Relaxed structures: Mg5LaAg4

One point defect at a time was put into Mg5LaAg4: Ag vacancy (site 1 of 2); Ag interstitial. The perfect cell has 40 atoms. Its lattice was held, and the atoms relaxed.

Mg5LaAg4 (P4/mmm), relaxed in PBEsol:
{"group": "P4/mmm", "cell": {"a": 3.274, "c": 18.526}, "sites": [["Ag", "2g", 0, 0, 0.2307], ["Ag", "2g", 0, 0, 0.4111], ["La", "1a", 0, 0, 0], ["Mg", "1d", 0.5, 0.5, 0.5], ["Mg", "2h", 0.5, 0.5, 0.1422], ["Mg", "2h", 0.5, 0.5, 0.3207]]}

Mg5LaAg4 (P4/mmm), relaxed in r2SCAN+D3(BJ)-ATM:
{"group": "P4/mmm", "cell": {"a": 3.29, "c": 18.492}, "sites": [["Ag", "2g", 0, 0, 0.2318], ["Ag", "2g", 0, 0, 0.4113], ["La", "1a", 0, 0, 0], ["Mg", "1d", 0.5, 0.5, 0.5], ["Mg", "2h", 0.5, 0.5, 0.1439], ["Mg", "2h", 0.5, 0.5, 0.3214]]}

A neutral Ag vacancy (site 1 of 2) in Mg5LaAg4 (P4/mmm), 40-atom cell, relaxed in r2SCAN:
{"group": "I4mm", "cell": {"a": 6.621, "c": 37.163}, "sites": [["Ag", "2a", 0, 0, 0.2071], ["Ag", "2a", 0, 0, 0.2938], ["Ag", "2a", 0, 0, 0.3837], ["Ag", "2a", 0, 0, 0.6164], ["Ag", "2a", 0, 0, 0.7044], ["Ag", "2a", 0, 0, 0.7953], ["Ag", "2a", 0, 0, 0.8847], ["Ag", "4b", 0, 0.5, 0.116], ["Ag", "4b", 0, 0.5, 0.2041], ["Ag", "4b", 0, 0.5, 0.2934], ["Ag", "4b", 0, 0.5, 0.3839], ["La", "2a", 0, 0, 0.4986], ["La", "2a", 0, 0, 0.9964], ["La", "4b", 0, 0.5, 0.0043], ["Mg", "8c", 0.2443, 0.2443, 0.0736], ["Mg", "8c", 0.2449, 0.2449, 0.1599], ["Mg", "8c", 0.2478, 0.2478, 0.4282], ["Mg", "8c", 0.2478, 0.2478, 0.7495], ["Mg", "8c", 0.2495, 0.2495, 0.3391]]}

A neutral Ag vacancy (site 1 of 2) in Mg5LaAg4 (P4/mmm), 40-atom cell, relaxed in PBEsol:
{"group": "I4mm", "cell": {"a": 6.547, "c": 37.052}, "sites": [["Ag", "2a", 0, 0, 0.207], ["Ag", "2a", 0, 0, 0.2937], ["Ag", "2a", 0, 0, 0.3843], ["Ag", "2a", 0, 0, 0.6157], ["Ag", "2a", 0, 0, 0.7038], ["Ag", "2a", 0, 0, 0.7954], ["Ag", "2a", 0, 0, 0.8852], ["Ag", "4b", 0, 0.5, 0.1154], ["Ag", "4b", 0, 0.5, 0.2041], ["Ag", "4b", 0, 0.5, 0.2937], ["Ag", "4b", 0, 0.5, 0.3845], ["La", "2a", 0, 0, 0.4997], ["La", "2a", 0, 0, 0.9973], ["La", "4b", 0, 0.5, 0.0034], ["Mg", "8c", 0.2437, 0.2437, 0.0727], ["Mg", "8c", 0.2445, 0.2445, 0.1594], ["Mg", "8c", 0.2475, 0.2475, 0.7494], ["Mg", "8c", 0.2479, 0.2479, 0.4292], ["Mg", "8c", 0.2494, 0.2494, 0.3394]]}

A neutral Ag vacancy (site 1 of 2) in Mg5LaAg4 (P4/mmm), 40-atom cell, relaxed in r2SCAN+D3(BJ)-ATM:
{"group": "I4mm", "cell": {"a": 6.579, "c": 36.983}, "sites": [["Ag", "2a", 0, 0, 0.2071], ["Ag", "2a", 0, 0, 0.2938], ["Ag", "2a", 0, 0, 0.3837], ["Ag", "2a", 0, 0, 0.6163], ["Ag", "2a", 0, 0, 0.7042], ["Ag", "2a", 0, 0, 0.7953], ["Ag", "2a", 0, 0, 0.8847], ["Ag", "4b", 0, 0.5, 0.116], ["Ag", "4b", 0, 0.5, 0.2041], ["Ag", "4b", 0, 0.5, 0.2935], ["Ag", "4b", 0, 0.5, 0.3839], ["La", "2a", 0, 0, 0.4989], ["La", "2a", 0, 0, 0.9964], ["La", "4b", 0, 0.5, 0.0042], ["Mg", "8c", 0.2435, 0.2435, 0.0736], ["Mg", "8c", 0.2444, 0.2444, 0.1598], ["Mg", "8c", 0.2478, 0.2478, 0.7494], ["Mg", "8c", 0.2478, 0.2478, 0.4283], ["Mg", "8c", 0.2496, 0.2496, 0.3391]]}

A neutral Ag interstitial in Mg5LaAg4 (P4/mmm), 40-atom cell, relaxed in r2SCAN:
41
Lattice="0 6.6205 0 -6.6205 0 0 3.3103 3.3103 18.5814" pbc="T T T"
La -0.086 3.396 0.097
La -3.515 0.205 0.853
Mg -1.516 1.735 2.786
Mg -5.045 4.826 2.786
Mg -1.61 4.92 2.764
Mg -5.14 1.829 2.865
Ag -3.337 6.648 4.274
Ag -3.262 3.271 4.36
Ag 0.039 6.572 4.36
Ag -0.053 3.363 4.52
Mg -4.946 1.636 6.01
Mg -1.636 1.597 6.005
Mg -4.907 4.947 6.005
Mg -1.681 4.991 6.012
Ag -3.267 3.264 7.643
Ag 0.02 3.29 7.625
Ag -3.293 6.603 7.607
Ag 0.046 6.578 7.643
Mg -4.919 4.917 9.246
Mg -1.612 4.922 9.244
Mg -4.922 8.232 9.248
Mg -1.607 8.229 9.246
Ag -3.25 6.561 10.816
Ag 0.069 3.241 10.871
Ag -3.265 3.253 10.887
Ag 0.057 6.575 10.887
Mg -1.578 4.888 12.46
Mg 1.726 4.919 12.486
Mg -1.609 8.205 12.486
Mg 1.75 8.181 12.497
Ag 0.076 3.234 13.986
Ag -3.16 6.471 14.046
Ag -3.221 3.28 14.151
Ag 0.03 6.531 14.151
Mg 1.875 8.056 15.648
Mg 1.823 4.986 15.772
Mg -1.676 8.108 15.772
Mg -1.627 4.938 15.882
Ag 0.199 3.111 16.741
La 0.203 6.653 18.413
La 3.278 9.728 18.413

A neutral Ag interstitial in Mg5LaAg4 (P4/mmm), 40-atom cell, relaxed in PBEsol:
41
Lattice="0 6.5474 0 -6.5474 0 0 3.2737 3.2737 18.5258" pbc="T T T"
La -0.043 3.317 0.088
La -3.57 0.296 0.823
Mg -1.512 1.708 2.742
Mg -4.982 4.786 2.742
Mg -1.622 4.895 2.688
Mg -5.098 1.825 2.889
Ag -3.308 6.582 4.241
Ag -3.212 3.249 4.339
Ag 0.025 6.486 4.339
Ag -0.085 3.359 4.486
Mg -4.9 1.626 5.982
Mg -1.62 1.579 5.974
Mg -4.853 4.893 5.974
Mg -1.678 4.951 5.993
Ag -3.229 3.225 7.613
Ag 0.013 3.261 7.588
Ag -3.264 6.538 7.595
Ag 0.049 6.503 7.613
Mg -4.865 4.858 9.218
Mg -1.592 4.865 9.22
Mg -4.871 8.144 9.217
Mg -1.584 8.138 9.218
Ag 0.077 3.197 10.847
Ag -3.213 6.486 10.792
Ag -3.228 3.209 10.852
Ag 0.064 6.501 10.852
Mg -1.548 4.821 12.422
Mg 1.71 4.856 12.457
Mg -1.583 8.111 12.457
Mg 1.737 8.084 12.476
Ag 0.084 3.19 13.983
Ag -3.102 6.376 14.017
Ag -3.175 3.243 14.111
Ag 0.031 6.449 14.111
Mg 1.881 7.94 15.613
Mg 1.805 4.921 15.742
Mg -1.647 8.016 15.742
Mg -1.587 4.861 15.863
Ag 0.238 3.035 16.733
La 0.185 6.589 18.376
La 3.232 9.636 18.376

A neutral Ag interstitial in Mg5LaAg4 (P4/mmm), 40-atom cell, relaxed in r2SCAN+D3(BJ)-ATM:
41
Lattice="0 6.5793 0 -6.5793 0 0 3.2896 3.2896 18.4916" pbc="T T T"
La -0.084 3.373 0.093
La -3.497 0.208 0.852
Mg -1.6 4.889 2.744
Mg -1.506 1.723 2.768
Mg -5.107 1.817 2.847
Mg -5.013 4.796 2.768
Ag -3.242 3.252 4.338
Ag 0.037 6.532 4.338
Ag -3.314 6.603 4.258
Ag -0.052 3.342 4.498
Mg -4.915 1.626 5.979
Mg -1.626 1.587 5.974
Mg -4.877 4.916 5.974
Mg -1.67 4.96 5.983
Ag -3.247 3.244 7.603
Ag 0.021 3.269 7.588
Ag 0.046 6.537 7.603
Ag -3.272 6.562 7.571
Mg -4.888 4.886 9.201
Mg -1.602 4.892 9.2
Mg -4.892 8.182 9.202
Mg -1.597 8.178 9.201
Ag -3.243 3.232 10.834
Ag 0.068 3.222 10.817
Ag -3.231 6.521 10.766
Ag 0.058 6.533 10.834
Mg -1.569 4.859 12.4
Mg 1.715 4.886 12.426
Mg 1.737 8.132 12.438
Mg -1.597 8.154 12.426
Ag 0.074 3.215 13.921
Ag -3.145 6.434 13.976
Ag -3.2 3.257 14.082
Ag 0.033 6.49 14.082
Mg 1.863 8.006 15.579
Mg 1.813 4.955 15.698
Mg -1.665 8.056 15.698
Mg -1.62 4.909 15.804
Ag 0.197 3.093 16.668
La 0.192 6.599 18.331
La -3.309 9.677 18.331
